Trigonal Cd2BiAsTe6 from first principles

Cd2BiAsTe6 was modelled from Cd2SbPTe6 (Cm; itself made from ZnPS3 by substitution) by replacing Sb by Bi, then replacing P by As.

We optimised the atoms and lattice with plane-wave PBE in Quantum ESPRESSO, keeping the symmetry. For comparison we relaxed it with the machine-learned potential MACE-MPA-0.

Computing times, on virtual CPUs of a shared server
Method | k-points | One run
PBE (Quantum ESPRESSO) | 5×5×5 | 2.3 min on 4 CPUs
MACE-MPA-0 | n/a | under 1 s on 1 CPU
One run is the wall time to compute the 10-atom cell from scratch, at fixed geometry with those k-points, plus any analysis of its bands, orbitals and charges, which differs between methods.

A machine-learned potential finds that this structure, once disturbed, distorts and gains at least 53 meV per atom. The density of states is a broadened average over interpolated bands, and can be 20% or more from the value at the Fermi level itself.

Method | Formation energy (eV/atom) | Volume per atom (Å³) | Bulk modulus (GPa) | Density of states at E_F (states/eV per atom)
PBE | −0.064 | 32.56 | n/a | 0.58
MACE-MPA-0 | −0.107 | 32.81 | 24 | n/a

It has no band gap in PBE, and the states at the Fermi level are mainly Te p.

At 0 K, MACE-MPA-0 finds a vibration that is very soft or unstable.

The crystal is trigonal (P31m). Its primitive cell in JSON:
{"lattice_angstrom": [[3.5357, -6.2176, 0.6204], [3.5357, 6.2176, 0.6204], [-1.2607, 0.0, 7.1845]], "species": ["As", "Cd", "Cd", "Bi", "Te", "Te", "Te", "Te", "Te", "Te"], "fractional": [[0.0, 0.0, 0.0891], [0.6667, 0.3333, 0.0615], [0.3333, 0.6667, 0.0615], [0.0, 0.0, 0.6256], [0.5926, 0.0, 0.7667], [0.0, 0.312, 0.2874], [0.688, 0.688, 0.2874], [0.4074, 0.4074, 0.7667], [0.312, 0.0, 0.2874], [0.0, 0.5926, 0.7667]]}